Relaxed structures: CoAuAs2S2

Films of CoAuAs2S2 with (100) faces were cut to different thicknesses. Each has the bulk's composition, and bare surfaces. Indices refer to the conventional cell of the ordered crystal (P21). The in-plane lattice was held at the bulk's, and all atoms relaxed.

The (100) surface of CoAuAs2S2 (P21), 5.9 Å film, relaxed in PBE (VASP):
12
Lattice="5.9144 0 0 0 5.9635 0 0 0 17.4553" pbc="T T F"
S 2.352 3.751 6.613
As 5.055 5.287 6.57
Au 0.045 2.953 7.221
Co 2.989 5.764 7.491
As 3.604 2.116 7.638
S 0.742 0.485 7.875
S 3.699 5.486 9.58
As 0.646 3.856 9.817
Co 0.031 0.207 9.965
Au 3.002 3.019 10.234
S 5.309 2.22 10.843
As 2.098 0.685 10.885

The (100) surface of CoAuAs2S2 (P21), 11.8 Å film, relaxed in PBE (VASP):
24
Lattice="5.9144 0 0 0 5.9635 0 0 0 23.3317" pbc="T T F"
S 2.287 3.771 6.547
As 5.001 5.3 6.535
Au 5.869 2.948 7.202
Co 2.933 5.774 7.472
As 3.516 2.135 7.616
S 0.693 0.468 7.889
S 3.751 5.399 9.478
As 0.691 3.802 9.592
Co 0.034 0.001 10.209
Au 3.046 2.952 10.168
S 5.405 2.187 10.758
As 2.26 0.548 10.936
As 5.218 5.431 12.396
S 2.448 3.792 12.573
Co 2.991 0.015 13.123
Au 0.089 3.027 13.164
As 3.649 2.177 13.739
S 0.794 0.58 13.854
S 3.65 5.511 15.442
As 0.559 3.844 15.716
Co 5.89 0.205 15.86
Au 2.911 3.032 16.13
As 2.043 0.679 16.797
S 5.244 2.209 16.785

The (100) surface of CoAuAs2S2 (P21), 17.6 Å film, relaxed in PBE (VASP):
36
Lattice="5.9144 0 0 0 5.9635 0 0 0 29.2082" pbc="T T F"
S 2.273 3.772 6.547
As 4.986 5.31 6.534
Au 5.853 2.955 7.195
Co 2.917 5.782 7.471
As 3.502 2.141 7.62
S 0.679 0.477 7.883
S 3.733 5.396 9.478
As 0.688 3.814 9.583
Co 0.022 0.016 10.208
Au 3.039 2.946 10.172
S 5.396 2.189 10.736
As 2.238 0.544 10.944
As 5.193 5.419 12.385
S 2.422 3.786 12.552
Au 0.008 2.996 13.113
Co 2.96 5.962 13.157
As 3.582 2.169 13.742
S 0.781 0.53 13.873
S 3.738 5.457 15.335
As 0.625 3.818 15.466
Co 0.002 0.026 16.051
Au 2.965 2.992 16.095
S 5.379 2.201 16.656
As 2.236 0.568 16.823
As 5.195 5.443 18.264
S 2.439 3.799 18.473
Co 2.98 0.008 19
Au 0.082 3.042 19.036
As 3.645 2.173 19.625
S 0.775 0.591 19.73
S 3.636 5.51 21.326
As 0.545 3.847 21.588
Co 5.875 0.205 21.737
Au 2.896 3.032 22.013
As 2.029 0.678 22.674
S 5.23 2.216 22.661
